Relaxed structures: LiIr2AgO6

One point defect at a time was put into LiIr2AgO6: Li vacancy; Ag-on-Li antisite; Ir vacancy (site 1 of 2). The perfect cell has 40 atoms. Its lattice was held, and the atoms relaxed.

A neutral Li vacancy in LiIr2AgO6 (R3), 40-atom cell, relaxed in PBEsol (VASP):
{"group": "R3", "cell": {"a": 10.579, "c": 13.076}, "sites": [["Ag", "3a", 0, 0, 0.7448], ["Ag", "9b", 0, 0.4991, 0.7444], ["Ir", "3a", 0, 0, 0.4953], ["Ir", "3a", 0, 0, 0.9946], ["Ir", "9b", 0.0011, 0.5013, 0.9928], ["Ir", "9b", 0.1667, 0.832, 0.8301], ["Li", "9b", 0.1666, 0.3335, 0.5738], ["O", "9b", 0.0001, 0.8064, 0.2448], ["O", "9b", 0.0003, 0.313, 0.2446], ["O", "9b", 0.0202, 0.8543, 0.9111], ["O", "9b", 0.0314, 0.667, 0.4119], ["O", "9b", 0.0324, 0.1677, 0.4122], ["O", "9b", 0.1334, 0.4663, 0.4118], ["O", "9b", 0.1658, 0.1459, 0.5785], ["O", "9b", 0.1675, 0.0322, 0.0777]]}

A neutral Ag-on-Li antisite in LiIr2AgO6 (R3), 40-atom cell, relaxed in PBEsol (VASP):
{"group": "R3", "cell": {"a": 10.579, "c": 13.076}, "sites": [["Ag", "3a", 0, 0, 0.2452], ["Ag", "3a", 0, 0, 0.7447], ["Ag", "9b", 0.0002, 0.5012, 0.7443], ["Ir", "3a", 0, 0, 0.4955], ["Ir", "3a", 0, 0, 0.9943], ["Ir", "9b", 0.004, 0.5014, 0.496], ["Ir", "9b", 0.1682, 0.3377, 0.3268], ["Li", "9b", 0, 0.5008, 0.2396], ["O", "9b", 0.0003, 0.7993, 0.2447], ["O", "9b", 0.0003, 0.3154, 0.2445], ["O", "9b", 0.0181, 0.8545, 0.911], ["O", "9b", 0.033, 0.1696, 0.4118], ["O", "9b", 0.0335, 0.6674, 0.4121], ["O", "9b", 0.1359, 0.4688, 0.4119], ["O", "9b", 0.1635, 0.1456, 0.5786], ["O", "9b", 0.1693, 0.0331, 0.078]]}

A neutral Ir vacancy (site 1 of 2) in LiIr2AgO6 (R3), 40-atom cell, relaxed in PBEsol (VASP) (doubtful: a reported test of magnetic order or of stability may not show what is said of it):
{"group": "R3", "cell": {"a": 10.579, "c": 13.076}, "sites": [["Ag", "3a", 0, 0, 0.6641], ["Ag", "9b", 0.1819, 0.8015, 0.0926], ["Ir", "3a", 0, 0, 0.9952], ["Ir", "9b", 0, 0.5022, 0.9923], ["Ir", "9b", 0.0007, 0.495, 0.4962], ["Li", "3a", 0, 0, 0.2962], ["Li", "9b", 0.0017, 0.5008, 0.2226], ["O", "9b", 0.0042, 0.3164, 0.2461], ["O", "9b", 0.0131, 0.7014, 0.7415], ["O", "9b", 0.022, 0.8547, 0.9125], ["O", "9b", 0.0587, 0.19, 0.4217], ["O", "9b", 0.1489, 0.4798, 0.4117], ["O", "9b", 0.1561, 0.6784, 0.9174], ["O", "9b", 0.1677, 0.017, 0.0785], ["O", "9b", 0.1798, 0.6936, 0.2423]]}
